Relaxed structures: NaOH

One point defect at a time was put into NaOH: O vacancy; Li interstitial. The perfect cell has 24 atoms. Its lattice was held, and the atoms relaxed.

NaOH (Pbcm), relaxed in r2SCAN (VASP):
{"group": "Pbcm", "cell": {"a": 3.088, "b": 5.971, "c": 6.101}, "sites": [["H", "4d", 0.4439, 0.0145, 0.25], ["Na", "4c", 0.1633, 0.75, 0], ["O", "4d", 0.2889, 0.0706, 0.75]]}

A neutral O vacancy in NaOH (Pbcm), 24-atom cell, relaxed in PBEsol (Quantum ESPRESSO):
23
Lattice="6.1853 0 0 3.0927 -6.0001 0 -3.0927 0 -6.211" pbc="T T T"
Na 2.621 -4.457 -6.168
Na 3.638 -1.533 -6.158
Na 0.559 -1.414 -6.153
H 1.237 -5.939 -4.658
H 4.636 -5.653 -4.658
O 4.094 -3.467 -4.658
H 0.705 -3.34 -4.658
H 5.03 -3.13 -4.658
O -0.93 -0.294 -4.658
O 2.251 -0.347 -4.658
Na 3.638 -1.533 -3.159
Na 0.559 -1.414 -3.163
Na 2.621 -4.457 -3.149
Na 5.698 -4.519 -2.99
O 4.032 -5.582 -1.567
H 1.393 -3.016 -1.567
O 2.27 -2.56 -1.572
H 4.853 -0.129 -1.59
O 7.124 -5.582 -1.539
H 4.485 -3.016 -1.539
O 5.363 -2.56 -1.533
H 1.761 -0.129 -1.515
Na 2.606 -4.519 -0.116

A neutral O vacancy in NaOH (Pbcm), 24-atom cell, relaxed in r2SCAN (VASP):
23
Lattice="6.1757 0 0 3.0879 -5.9711 0 -3.0879 0 -6.1005" pbc="T T T"
Na 2.606 -4.427 -6.063
Na 3.629 -1.517 -6.056
Na 0.582 -1.443 -6.068
H 1.331 -5.899 -4.575
H 4.562 -5.736 -4.575
H 0.789 -3.377 -4.575
O 4.065 -3.416 -4.575
H 4.957 -3.03 -4.575
O 2.24 -0.36 -4.575
O -0.876 -0.338 -4.575
Na 2.606 -4.427 -3.088
Na 3.629 -1.517 -3.094
Na 0.582 -1.443 -3.083
Na 5.665 -4.496 -2.977
H 4.826 -0.085 -1.57
O 4.013 -5.53 -1.528
O 7.101 -5.53 -1.522
H 1.411 -3.015 -1.52
H 4.499 -3.015 -1.53
O 2.256 -2.54 -1.528
O 5.344 -2.54 -1.522
H 1.739 -0.085 -1.481
Na 2.577 -4.496 -0.073

A neutral O vacancy in NaOH (Pbcm), 24-atom cell, relaxed in PBEsol+D3 (SIESTA):
23
Lattice="5.8959 0 0 2.948 -5.9965 0 -2.948 0 -6.1287" pbc="T T T"
Na 2.472 -4.431 -6.075
Na 3.495 -1.532 -6.088
Na 0.549 -1.43 -6.082
H 1.117 -5.962 -4.596
H 4.329 -5.704 -4.596
O 3.93 -3.408 -4.596
H 0.704 -3.301 -4.596
H 4.89 -3.123 -4.596
O -0.876 -0.256 -4.596
O 2.161 -0.32 -4.596
Na 2.472 -4.431 -3.118
Na 3.495 -1.532 -3.105
Na 0.549 -1.43 -3.111
Na 5.422 -4.513 -2.978
O 2.154 -2.614 -1.554
H 4.708 -0.077 -1.566
O 3.827 -5.622 -1.545
O 6.775 -5.622 -1.519
H 1.249 -3.02 -1.536
H 4.197 -3.02 -1.528
O 5.102 -2.614 -1.51
H 1.76 -0.077 -1.498
Na 2.474 -4.513 -0.087

A neutral Li interstitial in NaOH (Pbcm), 24-atom cell, relaxed in PBEsol (Quantum ESPRESSO):
25
Lattice="6.1853 0 0 3.0927 -6.0001 0 -3.0927 0 -6.211" pbc="T T T"
H 1.624 -5.708 -4.658
H 0.906 -4.083 -4.659
O 3.804 -3.227 -4.657
O 0.488 -3.145 -4.658
H 4.776 -2.988 -4.657
Li 2.168 -2.382 -4.66
O 2.153 -0.505 -4.658
O -0.724 -0.399 -4.658
H 1.213 -0.165 -4.66
Na 5.622 -4.533 -3.061
Na 3.775 -1.344 -3.086
Na 2.711 -4.513 -3.009
Na 0.439 -1.477 -2.985
O 2.225 -2.539 -1.691
O 7.174 -5.57 -1.562
H 1.378 -3.05 -1.631
H 1.806 -0.126 -1.604
O 4.082 -5.568 -1.544
H 4.479 -3.056 -1.474
H 4.898 -0.129 -1.501
O 5.321 -2.537 -1.412
Na 5.806 -4.515 -0.094
Na 3.532 -1.478 -0.122
Na 2.53 -4.528 -0.05
Na 0.683 -1.34 -0.017

A neutral Li interstitial in NaOH (Pbcm), 24-atom cell, relaxed in PBEsol+D3 (SIESTA):
25
Lattice="5.8959 0 0 2.948 -5.9965 0 -2.948 0 -6.1287" pbc="T T T"
H 1.521 -5.648 -4.596
H 0.866 -4.076 -4.597
O 3.667 -3.239 -4.597
O 0.437 -3.113 -4.598
H 4.655 -3.019 -4.594
Li 2.084 -2.366 -4.599
O 2.035 -0.49 -4.596
O -0.69 -0.378 -4.596
H 1.068 -0.193 -4.599
Na 3.63 -1.343 -3.058
Na 2.557 -4.502 -2.986
Na 5.335 -4.537 -3.043
Na 0.443 -1.464 -2.926
O 2.128 -2.593 -1.664
H 1.243 -3.039 -1.592
H 1.796 -0.086 -1.57
O 3.873 -5.608 -1.52
O 6.821 -5.612 -1.543
H 4.196 -3.041 -1.473
H 4.749 -0.082 -1.492
O 5.08 -2.592 -1.398
Na 5.507 -4.505 -0.077
Na 3.389 -1.464 -0.138
Na 2.386 -4.53 -0.025
Na 0.682 -1.344 -0.005
